Ta2TiC2 (R-3m)

Ta2TiC2 was derived from Ta2VC2 (R-3m) by replacing V by Ti.

The geometry is from PBEsol (Quantum ESPRESSO, 50 Ry cutoff) under symmetry constraints. Values from the machine-learned potential PET-OMat-S follow a separate relaxation.

Computing times, on virtual CPUs of a shared server
Method | k-points | One run
PBEsol (Quantum ESPRESSO) | 14×14×14 | 8.5 min on 8 CPUs
PET-OMat-S | n/a | under 1 s on 1 CPU
One run is the wall time to compute the 5-atom cell from scratch, at fixed geometry with those k-points, plus any analysis of its bands, orbitals and charges, which differs between methods.

The density of states is a broadened average over interpolated bands, and can be 20% or more from the value at the Fermi level itself. The formation energy's elemental references include diamond-cubic C.

Property | PBEsol | PET-OMat-S
Formation energy (eV/atom) | −0.808 | −0.759
Volume per atom (Å³) | 12.14 | 12.51
Bulk modulus (GPa) | n/a | 236
Density of states at E_F (states/eV per atom) | 0.23 | n/a

It has no band gap in PBEsol, and the states at the Fermi level are mainly Ta d and Ti d.

At 0 K, PET-OMat-S finds no imaginary vibration in a supercell of 40 atoms.

Trigonal, R-3m (No. 166, hexagonal axes), with a = 3.093 Å, c = 21.983 Å
C 6c (0, 0, 0.3908)
Ti 3a (0, 0, 0)
Ta 6c (0, 0, 0.2221)